Relaxed structures: Ru3P2

In Ru3P2, every P atom was replaced by As or Sb. Each began in the structure of Ru3P2, and the atoms and the lattice relaxed within its symmetry.

Ru3P2 (P-3m1), relaxed in optB86b-vdW (VASP):
{"group": "P-3m1", "cell": {"a": 3.816, "c": 5.49}, "sites": [["P", "2d", "1/3", "2/3", 0.771], ["Ru", "1a", 0, 0, 0], ["Ru", "2d", "1/3", "2/3", 0.3366]]}

Ru3P2 (P-3m1), relaxed in MS0 (VASP):
{"group": "P-3m1", "cell": {"a": 3.789, "c": 5.469}, "sites": [["P", "2d", "1/3", "2/3", 0.7716], ["Ru", "1a", 0, 0, 0], ["Ru", "2d", "1/3", "2/3", 0.3375]]}

Ru3As2 (P-3m1), relaxed in optB86b-vdW (VASP):
{"group": "P-3m1", "cell": {"a": 3.99, "c": 5.578}, "sites": [["As", "2d", "1/3", "2/3", 0.7787], ["Ru", "1a", 0, 0, 0], ["Ru", "2d", "1/3", "2/3", 0.3363]]}

Ru3As2 (P-3m1), relaxed in MS0 (VASP):
{"group": "P-3m1", "cell": {"a": 3.95, "c": 5.551}, "sites": [["As", "2d", "1/3", "2/3", 0.7793], ["Ru", "1a", 0, 0, 0], ["Ru", "2d", "1/3", "2/3", 0.3372]]}

Ru3Sb2 (P-3m1), relaxed in PBEsol (our DFT code):
{"group": "P-3m1", "cell": {"a": 4.298, "c": 5.477}, "sites": [["Ru", "1a", 0, 0, 0], ["Ru", "2d", "1/3", "2/3", 0.32], ["Sb", "2d", "1/3", "2/3", 0.794]]}

Ru3Sb2 (P-3m1), relaxed in optB86b-vdW (VASP):
{"group": "P-3m1", "cell": {"a": 4.323, "c": 5.54}, "sites": [["Ru", "1a", 0, 0, 0], ["Ru", "2d", "1/3", "2/3", 0.3205], ["Sb", "2d", "1/3", "2/3", 0.7919]]}

Ru3Sb2 (P-3m1), relaxed in MS0 (VASP):
{"group": "P-3m1", "cell": {"a": 4.303, "c": 5.464}, "sites": [["Ru", "1a", 0, 0, 0], ["Ru", "2d", "1/3", "2/3", 0.3197], ["Sb", "2d", "1/3", "2/3", 0.7947]]}

Ru3Sb2 (P-3m1), relaxed in HSE06 (our DFT code):
{"group": "P-3m1", "cell": {"a": 4.291, "c": 5.452}, "sites": [["Ru", "1a", 0, 0, 0], ["Ru", "2d", "1/3", "2/3", 0.319], ["Sb", "2d", "1/3", "2/3", 0.7939]]}

Ru3As2 (P-3m1), held on the lattice of Ru3P2, relaxed in r2SCAN (our DFT code):
{"group": "P-3m1", "cell": {"a": 3.791, "c": 5.526}, "sites": [["As", "2d", "1/3", "2/3", 0.7819], ["Ru", "1a", 0, 0, 0], ["Ru", "2d", "1/3", "2/3", 0.3417]]}

Ru3As2 (P-3m1), held on the lattice of Ru3P2, relaxed in PBEsol (our DFT code):
{"group": "P-3m1", "cell": {"a": 3.79, "c": 5.432}, "sites": [["As", "2d", "1/3", "2/3", 0.7859], ["Ru", "1a", 0, 0, 0], ["Ru", "2d", "1/3", "2/3", 0.3405]]}

Ru3As2 (P-3m1), held on the lattice of Ru3P2, relaxed in optB86b-vdW (VASP):
{"group": "P-3m1", "cell": {"a": 3.816, "c": 5.489}, "sites": [["As", "2d", "1/3", "2/3", 0.785], ["Ru", "1a", 0, 0, 0], ["Ru", "2d", "1/3", "2/3", 0.3412]]}

Ru3As2 (P-3m1), held on the lattice of Ru3P2, relaxed in MS0 (VASP):
{"group": "P-3m1", "cell": {"a": 3.789, "c": 5.468}, "sites": [["As", "2d", "1/3", "2/3", 0.7853], ["Ru", "1a", 0, 0, 0], ["Ru", "2d", "1/3", "2/3", 0.3413]]}

Ru3As2 (P-3m1), held on the lattice of Ru3P2, relaxed in HSE06 (our DFT code):
{"group": "P-3m1", "cell": {"a": 3.757, "c": 5.505}, "sites": [["As", "2d", "1/3", "2/3", 0.7826], ["Ru", "1a", 0, 0, 0], ["Ru", "2d", "1/3", "2/3", 0.3414]]}
